Relaxed structures: SrPd2In

A uniaxial stress strained SrPd2In along [11-20]. Positive strain is tensile. Indices refer to the conventional cell of the ordered crystal (P63/mmc). The atoms and the rest of the lattice relaxed, so that the only stress is the imposed one.

SrPd2In (P63/mmc), relaxed in r2SCAN+SOC (our DFT code):
{"group": "P6_3/mmc", "cell": {"a": 4.617, "c": 10.284}, "sites": [["In", "2a", 0, 0, 0], ["Pd", "4f", "1/3", "2/3", 0.5516], ["Sr", "2c", "1/3", "2/3", 0.25]]}

SrPd2In (P63/mmc), relaxed in HSEsol (our DFT code):
{"group": "P6_3/mmc", "cell": {"a": 4.592, "c": 10.114}, "sites": [["In", "2a", 0, 0, 0], ["Pd", "4f", "1/3", "2/3", 0.5511], ["Sr", "2c", "1/3", "2/3", 0.25]]}

SrPd2In (P63/mmc), relaxed in HSE06 (our DFT code):
{"group": "P6_3/mmc", "cell": {"a": 4.646, "c": 10.266}, "sites": [["In", "2a", 0, 0, 0], ["Pd", "4f", "1/3", "2/3", 0.5505], ["Sr", "2c", "1/3", "2/3", 0.25]]}

SrPd2In (P63/mmc), relaxed in LDA (SIESTA):
{"group": "P6_3/mmc", "cell": {"a": 4.556, "c": 9.679}, "sites": [["In", "2a", 0, 0, 0], ["Pd", "4f", "1/3", "2/3", 0.5613], ["Sr", "2c", "1/3", "2/3", 0.25]]}

SrPd2In (P63/mmc), -1% uniaxial strain along [11-20], relaxed in r2SCAN (our DFT code):
{"group": "Cmcm", "cell": {"a": 4.572, "b": 8.045, "c": 10.296}, "sites": [["In", "4a", 0, 0, 0], ["Pd", "8f", 0, 0.3327, 0.5524], ["Sr", "4c", 0, 0.3341, 0.25]]}

SrPd2In (P63/mmc), -1% uniaxial strain along [11-20], relaxed in PBEsol (our DFT code):
{"group": "Cmcm", "cell": {"a": 4.54, "b": 7.987, "c": 10.103}, "sites": [["In", "4a", 0, 0, 0], ["Pd", "8f", 0, 0.3326, 0.5543], ["Sr", "4c", 0, 0.3342, 0.25]]}

SrPd2In (P63/mmc), -1% uniaxial strain along [11-20], relaxed in HSEsol (our DFT code):
{"group": "Cmcm", "cell": {"a": 4.546, "b": 7.979, "c": 10.126}, "sites": [["In", "4a", 0, 0, 0], ["Pd", "8f", 0, 0.333, 0.5519], ["Sr", "4c", 0, 0.3332, 0.25]]}

SrPd2In (P63/mmc), -1% uniaxial strain along [11-20], relaxed in HSE06 (our DFT code):
{"group": "Cmcm", "cell": {"a": 4.599, "b": 8.073, "c": 10.279}, "sites": [["In", "4a", 0, 0, 0], ["Pd", "8f", 0, 0.333, 0.5513], ["Sr", "4c", 0, 0.3331, 0.25]]}

SrPd2In (P63/mmc), -0.5% uniaxial strain along [11-20], relaxed in r2SCAN (our DFT code):
{"group": "Cmcm", "cell": {"a": 4.595, "b": 8.022, "c": 10.287}, "sites": [["In", "4a", 0, 0, 0], ["Pd", "8f", 0, 0.333, 0.552], ["Sr", "4c", 0, 0.3337, 0.25]]}

SrPd2In (P63/mmc), -0.5% uniaxial strain along [11-20], relaxed in PBEsol (our DFT code):
{"group": "Cmcm", "cell": {"a": 4.563, "b": 7.965, "c": 10.096}, "sites": [["In", "4a", 0, 0, 0], ["Pd", "8f", 0, 0.333, 0.5539], ["Sr", "4c", 0, 0.3338, 0.25]]}

SrPd2In (P63/mmc), -0.5% uniaxial strain along [11-20], relaxed in HSEsol (our DFT code):
{"group": "Cmcm", "cell": {"a": 4.569, "b": 7.965, "c": 10.12}, "sites": [["In", "4a", 0, 0, 0], ["Pd", "8f", 0, 0.3332, 0.5514], ["Sr", "4c", 0, 0.3332, 0.25]]}

SrPd2In (P63/mmc), -0.5% uniaxial strain along [11-20], relaxed in HSE06 (our DFT code):
{"group": "Cmcm", "cell": {"a": 4.623, "b": 8.059, "c": 10.272}, "sites": [["In", "4a", 0, 0, 0], ["Pd", "8f", 0, 0.3332, 0.5508], ["Sr", "4c", 0, 0.3332, 0.25]]}

SrPd2In (P63/mmc), +0.5% uniaxial strain along [11-20], relaxed in r2SCAN (our DFT code):
{"group": "Cmcm", "cell": {"a": 4.642, "b": 7.976, "c": 10.271}, "sites": [["In", "4a", 0, 0, 0], ["Pd", "8f", 0, 0.3337, 0.0516], ["Sr", "4c", 0, 0.333, 0.75]]}

SrPd2In (P63/mmc), +0.5% uniaxial strain along [11-20], relaxed in PBEsol (our DFT code):
{"group": "Cmcm", "cell": {"a": 4.609, "b": 7.922, "c": 10.081}, "sites": [["In", "4a", 0, 0, 0], ["Pd", "8f", 0, 0.3337, 0.0534], ["Sr", "4c", 0, 0.3329, 0.75]]}

SrPd2In (P63/mmc), +0.5% uniaxial strain along [11-20], relaxed in HSEsol (our DFT code):
{"group": "Cmcm", "cell": {"a": 4.615, "b": 7.941, "c": 10.107}, "sites": [["In", "4a", 0, 0, 0], ["Pd", "8f", 0, 0.3335, 0.0507], ["Sr", "4c", 0, 0.3334, 0.75]]}

SrPd2In (P63/mmc), +0.5% uniaxial strain along [11-20], relaxed in HSE06 (our DFT code):
{"group": "Cmcm", "cell": {"a": 4.669, "b": 8.035, "c": 10.258}, "sites": [["In", "4a", 0, 0, 0], ["Pd", "8f", 0, 0.3335, 0.0502], ["Sr", "4c", 0, 0.3334, 0.75]]}

SrPd2In (P63/mmc), +1% uniaxial strain along [11-20], relaxed in r2SCAN (our DFT code):
{"group": "Cmcm", "cell": {"a": 4.665, "b": 7.955, "c": 10.264}, "sites": [["In", "4a", 0, 0, 0], ["Pd", "8f", 0, 0.334, 0.0514], ["Sr", "4c", 0, 0.3327, 0.75]]}

SrPd2In (P63/mmc), +1% uniaxial strain along [11-20], relaxed in PBEsol (our DFT code):
{"group": "Cmcm", "cell": {"a": 4.632, "b": 7.902, "c": 10.073}, "sites": [["In", "4a", 0, 0, 0], ["Pd", "8f", 0, 0.334, 0.0533], ["Sr", "4c", 0, 0.3326, 0.75]]}

SrPd2In (P63/mmc), +1% uniaxial strain along [11-20], relaxed in r2SCAN+SOC (our DFT code):
{"group": "Cmcm", "cell": {"a": 4.663, "b": 7.958, "c": 10.267}, "sites": [["In", "4a", 0, 0, 0], ["Pd", "8f", 0, 0.3339, 0.0512], ["Sr", "4c", 0, 0.3328, 0.75]]}

SrPd2In (P63/mmc), +1% uniaxial strain along [11-20], relaxed in HSEsol (our DFT code):
{"group": "Cmcm", "cell": {"a": 4.638, "b": 7.93, "c": 10.1}, "sites": [["In", "4a", 0, 0, 0], ["Pd", "8f", 0, 0.3336, 0.0504], ["Sr", "4c", 0, 0.3336, 0.75]]}

SrPd2In (P63/mmc), +1% uniaxial strain along [11-20], relaxed in HSE06 (our DFT code):
{"group": "Cmcm", "cell": {"a": 4.692, "b": 8.024, "c": 10.251}, "sites": [["In", "4a", 0, 0, 0], ["Pd", "8f", 0, 0.3336, 0.0499], ["Sr", "4c", 0, 0.3336, 0.75]]}

SrPd2In (P63/mmc), +1% uniaxial strain along [11-20], relaxed in LDA (SIESTA):
{"group": "Cmcm", "cell": {"a": 4.601, "b": 7.847, "c": 9.658}, "sites": [["In", "4a", 0, 0, 0], ["Pd", "8f", 0, 0.3342, 0.0613], ["Sr", "4c", 0, 0.3323, 0.75]]}

SrPd2In (P63/mmc), +1% uniaxial strain along [11-20], other dimensions held, relaxed in r2SCAN (our DFT code):
{"group": "Cmcm", "cell": {"a": 4.665, "b": 8.0, "c": 10.278}, "sites": [["In", "4a", 0, 0, 0], ["Pd", "8f", 0, 0.3337, 0.0503], ["Sr", "4c", 0, 0.333, 0.75]]}

SrPd2In (P63/mmc), +1% uniaxial strain along [11-20], other dimensions held, relaxed in PBEsol (our DFT code):
{"group": "Cmcm", "cell": {"a": 4.632, "b": 7.943, "c": 10.089}, "sites": [["In", "4a", 0, 0, 0], ["Pd", "8f", 0, 0.3338, 0.0522], ["Sr", "4c", 0, 0.3329, 0.75]]}

SrPd2In (P63/mmc), +1% uniaxial strain along [11-20], other dimensions held, relaxed in HSEsol (our DFT code):
{"group": "Cmcm", "cell": {"a": 4.638, "b": 7.953, "c": 10.113}, "sites": [["In", "4a", 0, 0, 0], ["Pd", "8f", 0, 0.3336, 0.0499], ["Sr", "4c", 0, 0.3336, 0.75]]}

SrPd2In (P63/mmc), +1% uniaxial strain along [11-20], other dimensions held, relaxed in HSE06 (our DFT code):
{"group": "Cmcm", "cell": {"a": 4.692, "b": 8.047, "c": 10.264}, "sites": [["In", "4a", 0, 0, 0], ["Pd", "8f", 0, 0.3335, 0.0493], ["Sr", "4c", 0, 0.3336, 0.75]]}
